Relaxed structures: Cr2TaWN4

The Ta and W atoms of Cr2TaWN4 were arranged in different patterns on the sites that they share. All patterns used one cell of 24 atoms with 6 of these sites, and the atoms and the lattice relaxed.

Cr2TaWN4 (P3m1), relaxed in PBEsol (VASP):
{"group": "P3m1", "cell": {"a": 3.125, "c": 10.38}, "sites": [["Cr", "1b", "1/3", "2/3", 0.4684], ["Cr", "1b", "1/3", "2/3", 0.9577], ["N", "1b", "1/3", "2/3", 0.266], ["N", "1b", "1/3", "2/3", 0.7708], ["N", "1c", "2/3", "1/3", 0.4714], ["N", "1c", "2/3", "1/3", 0.9771], ["Ta", "1c", "2/3", "1/3", 0.1745], ["W", "1c", "2/3", "1/3", 0.664]]}
